Computed properties of Cs3CoH6 (Fm-3m)

The starting structure is a calculated one from the Alexandria database (agm002340509).

Structure relaxed by HSE06 in the program VASP. Also run on that structure: MS-B86bl (VASP). Relaxed separately: r2SCAN (VASP) and the machine-learned potential SevenNet-0+D3(BJ).

Computing times, on virtual CPUs of a shared AMD EPYC server
Method | k-points | One run
HSE06 (VASP) | 2×2×2 | not given
r2SCAN (VASP) | 5×5×5 | not given
MS-B86bl (VASP) | 5×5×5 | not given
SevenNet-0+D3(BJ) | n/a | under 1 s on 1 CPU
PBEsol+DMFT (w2dynamics) | 6×6×6 | 12 min on 8 CPUs
One run is the wall time to compute the 10-atom cell from scratch, at fixed geometry with those k-points, plus any analysis of its bands, orbitals and charges, which differs between methods. Semilocal runs correct the energies, forces and stresses of HSE06 (VASP) for a coarse k-mesh, and a single run's time leaves them out. DMFT's k-points and times are for primitive cells, which can have fewer atoms, and one run covers its bands and all the iterations of its loop.

The properties listed below are for a state with no moment on Co. MS-B86bl is a meta-GGA “made simple”, meant for molecules on metals. MS-B86bl typically makes a semiconductor's gap 0.8 eV too narrow. The HSE06 k-mesh is coarse, which can put its gap about 0.1 eV off.

data_Cs3CoH6
_symmetry_space_group_name_H-M 'Fm-3m'
_symmetry_Int_Tables_number 225
_cell_length_a 8.948
_cell_length_b 8.948
_cell_length_c 8.948
_cell_angle_alpha 90
_cell_angle_beta 90
_cell_angle_gamma 90
loop_
_atom_site_label
_atom_site_fract_x
_atom_site_fract_y
_atom_site_fract_z
H1 0 0 0.3243
Co1 0 0 0.5
Cs1 0 0 0
Cs2 0.25 0.25 0.25

Co has 6 H at 1.57 Å.

At 0 K, PBEsol in the program Quantum ESPRESSO finds no imaginary vibration at the zone centre, though SevenNet-0+D3(BJ) finds it unstable against strain.

Band gap (eV): HSE06 gives 4.11, r2SCAN gives 2.14, MS-B86bl gives 2.40
Formation energy (eV/atom): HSE06 gives −0.229, r2SCAN gives −0.269, SevenNet-0+D3(BJ) gives −0.268
Volume per atom (Å³): HSE06 gives 17.91, r2SCAN gives 17.80, SevenNet-0+D3(BJ) gives 18.20
Harmonic-mean electron mass (m_e): r2SCAN gives 0.584, MS-B86bl gives 0.614
Highest TO phonon at Γ (cm⁻¹): SevenNet-0+D3(BJ) gives 1767

In HSE06 the gap is direct; the valence edge is mainly Co d; the conduction edge is mainly Co d and Cs d. Dynamical mean-field theory (PBEsol+DMFT in w2dynamics; U = 7.3 eV and J = 0.88 eV on Co d) describes the paramagnet at 600 K. Such results depend on U and J, and a gap is typically 0.6 eV off. The paramagnet is an insulator, whose states are 97% Co d just below the gap and 28% just above. It has a gap of about 1.7 eV and no large unscreened d moment.